Computed properties of NbW3C2N2 (Pmm2)

The starting structure is that of WN (P-6m2), with 1/2 of the N replaced by C and 1/4 of the W replaced by Nb in one ordered arrangement.

The geometry is from PBEsol (Quantum ESPRESSO, 50 Ry cutoff) under symmetry constraints. Values from the machine-learned potential PET-MAD-S 1.6 follow a separate relaxation.

Computing times, on virtual CPUs of a shared server
Method | k-points | One run
PBEsol (Quantum ESPRESSO) | 12×6×7 | 1.7 min on 8 CPUs
r2SCAN (VASP) | 12×6×7 | not given
PET-MAD-S 1.6 | n/a | under 1 s on 1 CPU
One run is the wall time to compute the 8-atom cell from scratch, at fixed geometry with those k-points, plus any analysis of its bands, orbitals and charges, which differs between methods.

The density of states is a broadened average over interpolated bands, and can be 20% or more from the value at the Fermi level itself. The formation energy's elemental references include diamond-cubic C.

{"space_group": "Pmm2 (No. 25)", "abc_angstrom": [2.904, 5.654, 5.022], "angles": [90, 90, 90], "sites": [["C", "2h", 0.5, 0.2474, 0.1651], ["N", "2g", 0, 0.2439, 0.6675], ["Nb", "1d", 0.5, 0.5, 0.5015], ["W", "1a", 0, 0, 0.9995], ["W", "1b", 0, 0.5, 0.0018], ["W", "1c", 0.5, 0, 0.4986]]}

At 0 K, PET-MAD-S 1.6 finds no imaginary vibration in a supercell of 32 atoms.

Method | Formation energy (eV/atom) | Volume per atom (Å³) | Bulk modulus (GPa) | Density of states at E_F (states/eV per atom)
PBEsol | −0.579 | 10.31 | n/a | 0.21
PET-MAD-S 1.6 | −0.471 | 10.53 | 299 | n/a

It has no band gap in PBEsol, and the states at the Fermi level are mainly W d. Local-orbital PBE in the program CP2K has no result, as it failed a test of convergence.